Relaxed structures: LiMg14BiO16

In LiMg14BiO16, every Bi atom was replaced by Mn, Fe or Sb. Each began in the structure of LiMg14BiO16, and the atoms and the lattice relaxed within its symmetry.

LiMg14MnO16 (P4/mmm), spin-polarized, relaxed in PBEsol (VASP):
{"group": "P4/mmm", "cell": {"a": 8.399, "c": 4.212}, "sites": [["Li", "1a", 0, 0, 0], ["Mg", "2f", 0, 0.5, 0], ["Mg", "4j", 0.2433, 0.2433, 0], ["Mg", "4m", 0, 0.2429, 0.5], ["Mg", "4o", 0.2472, 0.5, 0.5], ["Mn", "1c", 0.5, 0.5, 0], ["O", "1b", 0, 0, 0.5], ["O", "1d", 0.5, 0.5, 0.5], ["O", "2e", 0, 0.5, 0.5], ["O", "4k", 0.2519, 0.2519, 0.5], ["O", "4l", 0, 0.2601, 0], ["O", "4n", 0.2617, 0.5, 0]]}

LiMg14FeO16 (P4/mmm), spin-polarized, relaxed in PBEsol (VASP):
{"group": "P4/mmm", "cell": {"a": 8.419, "c": 4.199}, "sites": [["Fe", "1c", 0.5, 0.5, 0], ["Li", "1a", 0, 0, 0], ["Mg", "2f", 0, 0.5, 0], ["Mg", "4j", 0.243, 0.243, 0], ["Mg", "4m", 0, 0.2426, 0.5], ["Mg", "4o", 0.2457, 0.5, 0.5], ["O", "1b", 0, 0, 0.5], ["O", "1d", 0.5, 0.5, 0.5], ["O", "2e", 0, 0.5, 0.5], ["O", "4k", 0.2522, 0.2522, 0.5], ["O", "4l", 0, 0.2596, 0], ["O", "4n", 0.2586, 0.5, 0]]}

LiMg14SbO16 (P4/mmm), relaxed in PBEsol (VASP):
{"group": "P4/mmm", "cell": {"a": 8.552, "c": 4.282}, "sites": [["Li", "1a", 0, 0, 0], ["Mg", "2f", 0, 0.5, 0], ["Mg", "4j", 0.2383, 0.2383, 0], ["Mg", "4m", 0, 0.2414, 0.5], ["Mg", "4o", 0.2356, 0.5, 0.5], ["O", "1b", 0, 0, 0.5], ["O", "1d", 0.5, 0.5, 0.5], ["O", "2e", 0, 0.5, 0.5], ["O", "4k", 0.2522, 0.2522, 0.5], ["O", "4l", 0, 0.2567, 0], ["O", "4n", 0.2382, 0.5, 0], ["Sb", "1c", 0.5, 0.5, 0]]}
